Crystal record: AuIn3 (P4/mmm)

This crystal was built from AgIn3 (Cmmm; itself made from In by substitution) by replacing Ag by Au.

Method
VASP relaxed the cell in PBE, with PBE PAW potentials (In_d, Au), a 500 eV cutoff, Gaussian smearing of 0.1 eV. A copy was also relaxed with the machine-learned potential MACE-MPA-0.

Computing times, on virtual CPUs of a shared server
Method | k-points | One run
PBE (VASP) | 11×11×4 | 56 s on 1 CPU
r2SCAN (VASP) | 11×11×4 | 4.4 min on 1 CPU
MACE-MPA-0 | n/a | under 1 s on 1 CPU
One run is the wall time to compute the 4-atom cell from scratch, at fixed geometry with those k-points, plus any analysis of its bands, orbitals and charges, which differs between methods.

A machine-learned potential finds that this structure, once disturbed, distorts and gains at least 8 meV per atom. The plasma energy is the unscreened one, from the bands' slopes on the Fermi surface, which was sampled on a fine grid of its own, and not on the k-mesh. It is not the plasmon's energy, which is shifted by transitions between bands. Among metals that have been measured, Drude fits to optical data mostly come within 10% of such values for simple and noble metals. They are up to about 40% lower for transition metals and their compounds, and lower still for strongly correlated ones. The mean over directions is a root mean square. Spin-orbit coupling can matter with Au: in tests on metals with 5d elements, it lowered the plasma energy by 5% typically and 17% at most. The product ρλ of resistivity and mean free path follows from the Fermi surface alone, which was sampled on a fine grid of its own, and not on the k-mesh. It assumes one mean free path λ for all electrons, and gives neither ρ nor λ by itself. The smaller it is, the less resistivity a thin film's or wire's surfaces add. As a guide to real films it is rough: among metals that have been measured, fits to resistivity against thickness match it for some, and are larger for most, at times tenfold. The mean over directions is a harmonic one. Spin-orbit coupling can matter with Au: in tests on W and Pt, it raised ρλ by 10 to 25%.

Structure
The crystal is tetragonal (P4/mmm). Its primitive cell in POSCAR format:
AuIn3
1.0
2.3442 -2.3442 0
2.3442 2.3442 0
0 0 8.9782
Au In
1 3
Direct
0 0 0
0.5 0.5 0.789
0 0 0.5
0.5 0.5 0.211

Properties
Method | Formation energy (eV/atom) | Volume per atom (Å³) | Drude plasma energy (mean over directions), in eV | Resistivity times mean free path, ρλ (mean over directions), in 10⁻¹⁶ Ω m²
PBE | −0.073 | 24.67 | 8.06 | 9.37
MACE-MPA-0 | −0.082 | 24.56 | n/a | n/a

It has no band gap in PBE, and the states at the Fermi level are mainly In p and In s.

Stability
At 0 K, PBE finds a vibration that is very soft or unstable.